Ta5NbC3 (Cm)

The starting structure is that of Ta2C (P-3m1), with 1/6 of the Ta replaced by Nb in one ordered arrangement.

How was it computed?
The geometry is from r2SCAN (our DFT code, 500 eV cutoff) under symmetry constraints. Values from PBEsol (our DFT code) and the machine-learned potential PET-MAD-S 1.6 follow a separate relaxation.

Computing times, on virtual CPUs of a shared Intel Xeon (Granite Rapids) server
Method | k-points | One run
r2SCAN (our DFT code) | 10×6×10 | 3.1 min on 4 CPUs
r2SCAN (VASP) | 10×6×10 | not given
PBEsol (our DFT code) | 10×6×10 | 4.3 min on 2 CPUs
PET-MAD-S 1.6 | n/a | under 1 s on 1 CPU
One run is the wall time to compute the 9-atom cell from scratch, at fixed geometry with those k-points, plus any analysis of its bands, orbitals and charges, which differs between methods.

The density of states is a broadened average over interpolated bands, and can be 20% or more from the value at the Fermi level itself. The formation energy's elemental references include diamond-cubic C.

Where are the atoms?
The crystal is monoclinic (Cm). Its primitive cell in JSON:
{"lattice_angstrom": [[-3.1152, 0.0, 0.0], [0.0, -4.9465, 0.0004], [-1.5576, 0.0022, 8.0921]], "species": ["C", "C", "C", "Nb", "Ta", "Ta", "Ta", "Ta", "Ta"], "fractional": [[0.9994, 0.0002, 0.0011], [0.3333, 0.0003, 0.3335], [0.6673, 0.0016, 0.6654], [0.1112, 0.7466, 0.7776], [0.8889, 0.2541, 0.2223], [0.4442, 0.7465, 0.1116], [0.2223, 0.2533, 0.5553], [0.7778, 0.7469, 0.4443], [0.5556, 0.2506, 0.8889]]}

What does the calculation predict?
Property | Method and value
Formation energy (eV/atom) | r2SCAN gives −0.713, PBEsol gives −0.647, PET-MAD-S 1.6 gives −0.707
Volume per atom (Å³) | r2SCAN gives 13.85, PBEsol gives 13.65, PET-MAD-S 1.6 gives 13.87
Bulk modulus (GPa) | PET-MAD-S 1.6 gives 246
Density of states at E_F (states/eV per atom) | r2SCAN gives 0.23, PBEsol gives 0.24

It has no band gap in r2SCAN, and the states at the Fermi level are mainly Ta d.

What is known of its stability?
At 0 K, PET-MAD-S 1.6 finds no imaginary vibration in a supercell of 72 atoms.